Computed properties of PtAu2InBi (P3m1)

This crystal was built from PdAu2InBi (P3m1; itself made from Au3In2 by substitution) by replacing Pd by Pt.

Method
r2SCAN: meta-GGA DFT (our DFT code), gave the structure
HSE06: hybrid DFT (our DFT code), relaxed for itself
PBEsol: plane-wave DFT (our DFT code), relaxed for itself
MACE-MPA-0: machine-learned potential, relaxed for itself

Computing times, on virtual CPUs of a shared AMD EPYC server
Method | k-points | One run
r2SCAN (our DFT code) | 8×8×2 | 98 s on 1 CPU
r2SCAN (VASP) | 8×8×2 | not given
PBEsol (our DFT code) | 8×8×2 | 44 s on 1 CPU
OFR2 (VASP) | 8×8×2 | not given
r2SCAN+rVV10 (our DFT code) | 8×8×2 | 49 s on 1 CPU
HSE06 (our DFT code) | 8×8×2 | 2.5 min on 8 CPUs
HISS (our DFT code) | 8×8×2 | 2.6 min on 8 CPUs
MACE-MPA-0 | n/a | under 1 s on 1 CPU
One run is the wall time to compute the 10-atom cell from scratch, at fixed geometry with those k-points, plus any analysis of its bands, orbitals and charges, which differs between methods.

A machine-learned potential finds that this structure, once disturbed, distorts and gains at least 57 meV per atom. HSE06 tends to make a metal's bands too wide and its moments too large, so a GGA is often nearer to measurement. The density of states is a broadened average over interpolated bands, and can be 20% or more from the value at the Fermi level itself.

Structure
The crystal is trigonal (P3m1). Its primitive cell in fractional coordinates:
a, b, c = 4.51, 4.51, 13.972 Å; α, β, γ = 90°, 90°, 120°
Pt 0 0 0.1281
Pt 0.6667 0.3333 0.4483
In 0 0 0.5279
In 0.6667 0.3333 0.8232
Au 0 0 0.3204
Au 0.6667 0.3333 0.2329
Au 0.6667 0.3333 0.6361
Au 0.3333 0.6667 0.3787
Bi 0.3333 0.6667 0.0838
Bi 0 0 0.9205

Properties
Formation energy (eV/atom): r2SCAN gives −0.011, HSE06 gives −0.030, PBEsol gives 0.046, MACE-MPA-0 gives −0.016
Volume per atom (Å³): r2SCAN gives 24.62, HSE06 gives 24.77, PBEsol gives 24.00, MACE-MPA-0 gives 25.42
Density of states at E_F (states/eV per atom): r2SCAN gives 0.39, HSE06 gives 0.30, PBEsol gives 0.45

It has no band gap in r2SCAN. It has none in HSE06 or HISS either.

Stability
At 0 K, MACE-MPA-0 finds it unstable against strain.